Relaxed structures: Sr3Al2As4

Hydrostatic pressure was applied to Sr3Al2As4. The atoms and the lattice relaxed at each pressure.

Sr3Al2As4 (C2/c), relaxed in r2SCAN+D3(BJ):
{"group": "C2/c", "cell": {"a": 13.471, "b": 10.419, "c": 6.795, "beta": 90.51}, "sites": [["Al", "8f", 0.2051, 0.1234, 0.9189], ["As", "8f", 0.1159, 0.3246, 0.0245], ["As", "8f", 0.1591, 0.0822, 0.5742], ["Sr", "4e", 0, 0.0982, 0.25], ["Sr", "8f", 0.122, 0.3705, 0.5383]]}

Sr3Al2As4 (C2/c), at 0.5 GPa, relaxed in r2SCAN:
{"group": "C2/c", "cell": {"a": 13.506, "b": 10.445, "c": 6.822, "beta": 90.58}, "sites": [["Al", "8f", 0.205, 0.1233, 0.9189], ["As", "8f", 0.1162, 0.3244, 0.0243], ["As", "8f", 0.1591, 0.0819, 0.5748], ["Sr", "4e", 0, 0.0983, 0.25], ["Sr", "8f", 0.1223, 0.3704, 0.5389]]}

Sr3Al2As4 (C2/c), at 0.5 GPa, relaxed in PBEsol:
{"group": "C2/c", "cell": {"a": 13.402, "b": 10.379, "c": 6.735, "beta": 90.13}, "sites": [["Al", "8f", 0.2052, 0.124, 0.919], ["As", "8f", 0.1144, 0.3253, 0.0262], ["As", "8f", 0.1584, 0.0839, 0.5715], ["Sr", "4e", 0, 0.0977, 0.25], ["Sr", "8f", 0.1222, 0.3712, 0.5382]]}

Sr3Al2As4 (C2/c), at 1 GPa, relaxed in r2SCAN:
{"group": "C2/c", "cell": {"a": 13.468, "b": 10.418, "c": 6.793, "beta": 90.51}, "sites": [["Al", "8f", 0.2051, 0.1234, 0.919], ["As", "8f", 0.1159, 0.3246, 0.0245], ["As", "8f", 0.1591, 0.0822, 0.5743], ["Sr", "4e", 0, 0.0983, 0.25], ["Sr", "8f", 0.1221, 0.3705, 0.5385]]}

Sr3Al2As4 (C2/c), at 1 GPa, relaxed in PBEsol:
{"group": "C2/c", "cell": {"a": 13.366, "b": 10.353, "c": 6.705, "beta": 90.04}, "sites": [["Al", "8f", 0.2052, 0.1241, 0.9192], ["As", "8f", 0.1141, 0.3255, 0.0265], ["As", "8f", 0.1585, 0.0842, 0.571], ["Sr", "4e", 0, 0.0976, 0.25], ["Sr", "8f", 0.122, 0.3713, 0.5379]]}

Sr3Al2As4 (C2/c), at 1.5 GPa, relaxed in r2SCAN:
{"group": "C2/c", "cell": {"a": 13.432, "b": 10.392, "c": 6.765, "beta": 90.44}, "sites": [["Al", "8f", 0.2051, 0.1235, 0.9191], ["As", "8f", 0.1156, 0.3247, 0.0248], ["As", "8f", 0.1591, 0.0825, 0.5739], ["Sr", "4e", 0, 0.0982, 0.25], ["Sr", "8f", 0.1218, 0.3706, 0.5382]]}

Sr3Al2As4 (C2/c), at 1.5 GPa, relaxed in PBEsol:
{"group": "C2/c", "cell": {"a": 13.332, "b": 10.327, "c": 6.675, "beta": 90.05}, "sites": [["Al", "8f", 0.2053, 0.1243, 0.5807], ["As", "8f", 0.1139, 0.3257, 0.4732], ["As", "8f", 0.1585, 0.0845, 0.9296], ["Sr", "4e", 0, 0.0974, 0.25], ["Sr", "8f", 0.1217, 0.3714, 0.9624]]}

Sr3Al2As4 (C2/c), at 1.5 GPa, relaxed in r2SCAN+D3(BJ):
{"group": "C2/c", "cell": {"a": 13.364, "b": 10.342, "c": 6.712, "beta": 90.3}, "sites": [["Al", "8f", 0.2052, 0.1237, 0.9192], ["As", "8f", 0.1151, 0.3251, 0.0253], ["As", "8f", 0.1591, 0.0831, 0.5728], ["Sr", "4e", 0, 0.098, 0.25], ["Sr", "8f", 0.1213, 0.3708, 0.5377]]}
